Relaxed structures: MgCr5S8

In MgCr5S8, every S atom was replaced by O or Te. Each began in the structure of MgCr5S8, and the atoms and the lattice relaxed within its symmetry.

MgCr5S8 (F-43m), spin-polarized, relaxed in LDA (VASP):
{"group": "F-43m", "cell": {"a": 9.89}, "sites": [["Cr", "4c", 0.25, 0.25, 0.25], ["Cr", "16e", 0.125, 0.125, 0.625], ["Mg", "4a", 0, 0, 0], ["S", "16e", 0.1158, 0.1158, 0.3842], ["S", "16e", 0.1383, 0.1383, 0.8617]]}

MgCr5S8 (F-43m), spin-polarized, relaxed in r2SCAN-L (VASP):
{"group": "F-43m", "cell": {"a": 10.103}, "sites": [["Cr", "4c", 0.25, 0.25, 0.25], ["Cr", "16e", 0.1253, 0.1253, 0.6253], ["Mg", "4a", 0, 0, 0], ["S", "16e", 0.1149, 0.1149, 0.3851], ["S", "16e", 0.1372, 0.1372, 0.8628]]}

MgCr5O8 (F-43m), spin-polarized, unstable to distortion according to a learned potential, relaxed in LDA (VASP):
{"group": "F-43m", "cell": {"a": 8.272}, "sites": [["Cr", "4c", 0.25, 0.25, 0.25], ["Cr", "16e", 0.1253, 0.1253, 0.6253], ["Mg", "4a", 0, 0, 0], ["O", "16e", 0.1133, 0.1133, 0.3867], ["O", "16e", 0.1366, 0.1366, 0.8634]]}

MgCr5O8 (F-43m), spin-polarized, unstable to distortion according to a learned potential, relaxed in r2SCAN-L (VASP):
{"group": "F-43m", "cell": {"a": 8.407}, "sites": [["Cr", "4c", 0.25, 0.25, 0.25], ["Cr", "16e", 0.1253, 0.1253, 0.6253], ["Mg", "4a", 0, 0, 0], ["O", "16e", 0.1124, 0.1124, 0.3876], ["O", "16e", 0.1362, 0.1362, 0.8638]]}

MgCr5Te8 (F-43m), spin-polarized, relaxed in LDA (VASP):
{"group": "F-43m", "cell": {"a": 11.235}, "sites": [["Cr", "4c", 0.25, 0.25, 0.25], ["Cr", "16e", 0.1243, 0.1243, 0.6243], ["Mg", "4a", 0, 0, 0], ["Te", "16e", 0.1159, 0.1159, 0.3841], ["Te", "16e", 0.1385, 0.1385, 0.8615]]}
